Crystal record: AgCu9 (P4/mmm)

The starting structure is a calculated one from the Open Quantum Materials Database.

How was it computed?
Our DFT code relaxed the cell in r2SCAN, with our DFT code's soft PAW datasets, plane waves to 500 eV, Gaussian smearing of 0.1 eV. A copy was also relaxed with PBEsol (our DFT code) and the machine-learned potential PET-OMAD-S.

Computing times, on virtual CPUs of a shared AMD EPYC server
Method | k-points | One run
r2SCAN (our DFT code) | 13×13×2 | 80 s on 1 CPU
r2SCAN (VASP) | 13×13×2 | not given
PBEsol (our DFT code) | 13×13×2 | 49 s on 1 CPU
r2SCAN+D3(BJ)-ATM (our DFT code) | 13×13×2 | 1.7 min on 1 CPU
HSE06 (our DFT code) | 12×12×2 | 2.3 min on 8 CPUs
PET-OMAD-S | n/a | under 1 s on 1 CPU
One run is the wall time to compute the 10-atom cell from scratch, at fixed geometry with those k-points, plus any analysis of its bands, orbitals and charges, which differs between methods.

The density of states is a broadened average over interpolated bands, and can be 20% or more from the value at the Fermi level itself.

Where are the atoms?
The crystal is tetragonal, P4/mmm (No. 123), with a = 2.600 Å, c = 17.834 Å. Its sites are Cu 1a (0, 0, 0), 2g (0, 0, 0.1928), 2g (0, 0, 0.3851), 2h (1/2, 1/2, 0.0965), 2h (1/2, 1/2, 0.2891); Ag 1d (1/2, 1/2, 1/2).

What does the calculation predict?
Property | Method and value
Formation energy (eV/atom) | r2SCAN gives 0.044, PBEsol gives 0.039, PET-OMAD-S gives 0.034
Volume per atom (Å³) | r2SCAN gives 12.06, PBEsol gives 11.89, PET-OMAD-S gives 11.90
Bulk modulus (GPa) | PBEsol gives 161, PET-OMAD-S gives 147
Density of states at E_F (states/eV per atom) | r2SCAN gives 0.28, PBEsol gives 0.30
Shear modulus (GPa) | PBEsol gives 55, PET-OMAD-S gives 48
Debye temperature from elasticity (K) | PBEsol gives 352, PET-OMAD-S gives 330
Highest phonon at Γ (cm⁻¹) | PBEsol gives 254, PET-OMAD-S gives 250

It has no band gap in r2SCAN. It has none in HSE06 either.

What is known of its stability?
At 0 K, PBEsol finds no imaginary vibration at the zone centre. In r2SCAN it is unstable against its elements.